Relaxed structures: PbHgSe2

Hydrostatic pressure was applied to PbHgSe2. The atoms and the lattice relaxed at each pressure.

PbHgSe2 (P-6m2), at 0.5 GPa, relaxed in PBE+D3(BJ) (VASP):
{"group": "P-6m2", "cell": {"a": 4.32, "c": 16.399}, "sites": [["Hg", "2g", 0, 0, 0.4067], ["Pb", "2i", "2/3", "1/3", 0.1126], ["Se", "2g", 0, 0, 0.1972], ["Se", "2i", "2/3", "1/3", 0.3661]]}

PbHgSe2 (P-6m2), at 1 GPa, relaxed in PBE+D3(BJ) (VASP):
{"group": "P-6m2", "cell": {"a": 4.305, "c": 16.257}, "sites": [["Hg", "2g", 0, 0, 0.4073], ["Pb", "2i", "2/3", "1/3", 0.1127], ["Se", "2g", 0, 0, 0.1983], ["Se", "2i", "2/3", "1/3", 0.3653]]}

PbHgSe2 (P-6m2), at 2 GPa, relaxed in PBE+D3(BJ) (VASP):
{"group": "P-6m2", "cell": {"a": 4.276, "c": 16.045}, "sites": [["Hg", "2g", 0, 0, 0.4081], ["Pb", "2i", "2/3", "1/3", 0.1128], ["Se", "2g", 0, 0, 0.1999], ["Se", "2i", "2/3", "1/3", 0.3639]]}
